Relaxed structures: K3Ca2SbO6

One point defect at a time was put into K3Ca2SbO6: K vacancy (site 2 of 2); Ca vacancy; Sb-on-Ca antisite. The perfect cell has 24 atoms. Its lattice was held, and the atoms relaxed.

A neutral K vacancy (site 2 of 2) in K3Ca2SbO6 (Fddd), 24-atom cell, spin-polarized, relaxed in PBEsol (VASP):
{"group": "F222", "cell": {"a": 7.193, "b": 9.823, "c": 20.09}, "sites": [["Ca", "8g", 0, 0, 0.1722], ["Ca", "8h", 0.25, 0.25, 0.0771], ["K", "4d", 0.25, 0.25, 0.75], ["K", "8g", 0, 0, 0.3512], ["K", "8h", 0.25, 0.25, 0.5888], ["O", "8f", 0, 0.2051, 0], ["O", "8i", 0.25, 0.04, 0.25], ["O", "16k", 0.0553, 0.2374, 0.1765], ["O", "16k", 0.1894, 0.0127, 0.0748], ["Sb", "4a", 0, 0, 0], ["Sb", "4c", 0.25, 0.25, 0.25]]}

A neutral Ca vacancy in K3Ca2SbO6 (Fddd), 24-atom cell, spin-polarized, relaxed in PBEsol (VASP):
23
Lattice="4.9114 0 3.5963 4.9114 0 -3.5963 0 10.0448 3.5963" pbc="T T T"
O 4.912 1.415 -2.228
O 7.519 3.707 -0.291
K 4.911 0.069 0
K 4.911 3.09 0
Ca 4.911 6.59 0
Sb 4.911 9.983 0
O 2.304 3.707 0.291
O 4.826 8.51 1.418
K 7.367 1.887 1.798
O 0.4 5.008 1.825
Sb 2.456 5.017 1.798
O 4.512 5.008 1.771
K 7.367 5.146 1.798
Ca 2.456 8.378 1.798
K 7.367 8.41 1.798
O 4.911 1.415 2.228
O 2.331 6.521 3.19
O 1.996 9.944 3.439
Ca 4.911 3.352 3.596
K 4.911 6.829 3.596
O 7.827 9.944 3.754
O 7.492 6.521 4.002
O 4.996 8.51 5.775

A neutral Sb-on-Ca antisite in K3Ca2SbO6 (Fddd), 24-atom cell, relaxed in PBEsol (VASP):
24
Lattice="4.9114 0 3.5963 4.9114 0 -3.5963 0 10.0448 3.5963" pbc="T T T"
O 5.064 1.508 -2.199
O 7.482 3.272 -0.371
K 4.911 0.041 0
K 4.911 3.229 0
Ca 4.911 6.661 0
Sb 4.911 10.01 0
O 2.341 3.272 0.371
O 4.808 8.574 1.43
Sb 2.456 1.739 1.798
K 7.367 1.787 1.798
O 0.294 5.037 1.772
O 4.618 5.037 1.824
K 7.367 4.99 1.798
Sb 2.456 5.144 1.798
K 7.367 8.279 1.798
Ca 2.456 8.431 1.798
O 4.759 1.508 2.199
O 2.321 6.57 3.277
O 2.014 10.003 3.496
Ca 4.911 3.433 3.596
K 4.911 6.91 3.596
O 7.809 10.003 3.696
O 7.501 6.57 3.915
O 5.015 8.574 5.762
